Crystal record: NbSn2TeS3Se2 (Cm)

This crystal was built from NbSn2S4Se2 (C2/m; itself made from SnS2 by substitution) by replacing 25% of the S by Te in an ordered pattern.

Method
Structure relaxed by r2SCAN+D3(BJ) in our DFT code. Also run on that structure: the hybrid HSE06+D3(BJ) (our DFT code). Relaxed separately: rVV10 (our DFT code).

Computing times, on virtual CPUs of a shared AMD EPYC server
Method | k-points | One run
r2SCAN+D3(BJ) (our DFT code) | 8×8×4 | 3.3 min on 1 CPU
r2SCAN+D3(BJ) (VASP) | 8×8×4 | not given
rVV10 (our DFT code) | 8×8×4 | 2.2 min on 1 CPU
r2SCAN (our DFT code) | 8×8×4 | 2 min on 1 CPU
HSE06+D3(BJ) (our DFT code) | 8×8×4 | 2.8 min on 8 CPUs
One run is the wall time to compute the 9-atom cell from scratch, at fixed geometry with those k-points, plus any analysis of its bands, orbitals and charges, which differs between methods.

The formation energy's elemental references include the S8 molecule. HSE06+D3(BJ) tends to make a metal's bands too wide and its moments too large, so a GGA is often nearer to measurement. The density of states is a broadened average over interpolated bands, and can be 20% or more from the value at the Fermi level itself.

Structure
The crystal is monoclinic (Cm). Its primitive cell in extended XYZ format, in Å:
9
Lattice="0 -3.6611 0 -7.0291 1.8306 -0.2311 2.374 0 -8.6905" pbc="T T T"
Te -4.003 0 -4.482
S -0.754 -1.831 -4.677
S -2.133 0 -7.715
S -2.301 -1.831 -1.221
Se 1.521 0 -6.783
Se -6.125 -1.831 -1.963
Nb 0.79 0 -4.21
Sn -4.063 0 -1.602
Sn -0.365 -1.831 -7.381

Properties
Property | r2SCAN+D3(BJ) | HSE06+D3(BJ) | rVV10
Formation energy (eV/atom) | −0.598 | n/a | −0.502
Volume per atom (Å³) | 25.07 | n/a | 26.10
Density of states within 0.4 eV of E_F (states/eV per atom) | 0.25 | 0.18 | 0.32

It has no band gap in r2SCAN+D3(BJ). It has none in HSE06+D3(BJ) either.